Relaxed structures: AgCuNiSn

Films of AgCuNiSn with (100) faces were cut to different thicknesses. Each has the bulk's composition, and bare surfaces. Indices refer to the conventional cell of the ordered crystal (Pmn21). The in-plane lattice was held at the bulk's, and all atoms relaxed.

AgCuNiSn (Pmn21), relaxed in PBE (VASP):
{"group": "Pmn2_1", "cell": {"a": 4.458, "b": 4.642, "c": 5.99}, "sites": [["Ag", "2a", 0, 0.7002, 0.5007], ["Cu", "2a", 0, 0.1852, 0.2525], ["Ni", "2a", 0, 0.1909, 0.7472], ["Sn", "2a", 0, 0.7117, 0.9996]]}

The (100) surface of AgCuNiSn (Pmn21), 4.5 Å film, relaxed in PBE (VASP):
8
Lattice="4.6419 0 0 0 5.9901 0 0 0 15.2305" pbc="T T F"
Ag 3.344 5.95 6.187
Sn 3.371 3.043 6.329
Cu 1.055 1.622 6.712
Ni 1.05 4.36 6.862
Ni 3.592 1.365 8.368
Cu 3.587 4.617 8.519
Sn 1.271 0.048 8.901
Ag 1.298 2.955 9.044

The (100) surface of AgCuNiSn (Pmn21), 6.7 Å film, relaxed in PBE (VASP):
12
Lattice="4.6419 0 0 0 5.9901 0 0 0 17.461" pbc="T T F"
Sn 3.238 3.041 6.315
Ag 3.263 0.013 6.476
Cu 0.873 1.56 6.53
Ni 0.889 4.442 6.663
Sn 1.326 0.011 8.73
Ni 3.756 1.568 8.73
Ag 1.454 2.941 8.73
Cu 3.788 4.325 8.73
Ni 0.889 4.442 10.798
Cu 0.873 1.56 10.931
Ag 3.263 0.013 10.985
Sn 3.238 3.041 11.146

The (100) surface of AgCuNiSn (Pmn21), 8.9 Å film, relaxed in PBE (VASP):
16
Lattice="4.6419 0 0 0 5.9901 0 0 0 19.6915" pbc="T T F"
Sn 3.345 3.048 6.117
Ag 3.355 0.005 6.33
Cu 1.025 1.712 6.724
Ni 1.036 4.302 6.78
Ni 3.501 1.625 8.426
Cu 3.497 4.327 8.453
Sn 1.158 5.969 8.771
Ag 1.183 2.973 9.087
Ag 3.459 5.968 10.605
Sn 3.484 2.974 10.921
Cu 1.145 1.332 11.238
Ni 1.141 4.621 11.266
Ni 3.606 1.307 12.912
Cu 3.617 4.707 12.968
Ag 1.287 3 13.361
Sn 1.296 0.053 13.575
